Orthorhombic Ba3SnO4 from first principles

This crystal was modelled from Ba3SnS4 (Pmm2) by replacing S by O.

We optimised the atoms and lattice with plane-wave r2SCAN in VASP, keeping the symmetry. We then ran the hybrid HSE06 (VASP) on the result. For comparison we relaxed it with PBEsol (VASP).

Computing times, on virtual CPUs of a shared Intel Xeon server
Method | k-points | One run
r2SCAN (VASP) | 7×2×6 | 4.6 min on 1 CPU
PBEsol (VASP) | 7×2×6 | 2.3 min on 1 CPU
revM06 (VASP) | 4×1×4 | 4.9 min on 4 CPUs
HSE06 (VASP) | 4×1×4 | 3.3 min on 4 CPUs
One run is the wall time to compute the 8-atom cell from scratch, at fixed geometry with those k-points, plus any analysis of its bands, orbitals and charges, which differs between methods.

The crystal is orthorhombic (Pmm2). Its primitive cell in fractional coordinates:
a, b, c = 4.109, 9.635, 3.981 Å; α, β, γ = 90°, 90°, 90°
O 0.5 0 0.5048
O 0.5 0.5 0.1137
O 0 0.2745 0.0773
O 0 0.7255 0.0773
Sn 0 0.5 0.9455
Ba 0 0 0.0239
Ba 0.5 0.2816 0.5193
Ba 0.5 0.7184 0.5193

Sn has 4 O at 2.16 to 2.24 Å.

Band gap (eV): r2SCAN gives 1.33, HSE06 gives 1.73, PBEsol gives 0.96
Formation energy (eV/atom): r2SCAN gives −2.463, PBEsol gives −2.340
Volume per atom (Å³): r2SCAN gives 19.70, PBEsol gives 19.16
Bulk modulus (GPa): r2SCAN gives 71, PBEsol gives 69
Harmonic-mean electron mass (m_e): r2SCAN gives 0.469, PBEsol gives 0.475
Shear modulus (GPa): r2SCAN gives 32, PBEsol gives 31

In r2SCAN the gap is indirect; the valence edge is mainly O p and Sn s; the conduction edge is mainly Sn p, O p and Sn s. revM06 typically makes a semiconductor's gap 1.3 eV too wide. The hybrid revM06 in the program VASP disagrees on the band gap, giving 3.27 eV.

At 0 K, PBEsol finds no imaginary vibration at the zone centre, though the machine-learned potential SevenNet-0 finds it unstable, with imaginary vibration in a supercell of 32 atoms (down to 95i cm⁻¹).